Relaxed structures: ZnO

In ZnO, a fraction x of the Zn atoms was replaced by Mg. Every composition used one cell of 16 atoms with 8 of these sites, and the atoms and the lattice relaxed.

MgZn7O8 (Fm-3m), relaxed in PBEsol (GPAW):
{"group": "Fm-3m", "cell": {"a": 8.52}, "sites": [["Mg", "4a", 0, 0, 0], ["O", "8c", 0.25, 0.25, 0.25], ["O", "24e", 0, 0, 0.2484], ["Zn", "4b", 0, 0, 0.5], ["Zn", "24d", 0, 0.25, 0.25]]}

Mg5Zn3O8 (I4/mmm), relaxed in PBEsol (GPAW):
{"group": "I4/mmm", "cell": {"a": 5.994, "c": 8.471}, "sites": [["Mg", "2a", 0, 0, 0], ["Mg", "8f", 0.25, 0.25, 0.25], ["O", "4d", 0, 0.5, 0.25], ["O", "4e", 0, 0, 0.2472], ["O", "8h", 0.2481, 0.2481, 0], ["Zn", "2b", 0, 0, 0.5], ["Zn", "4c", 0, 0.5, 0]]}
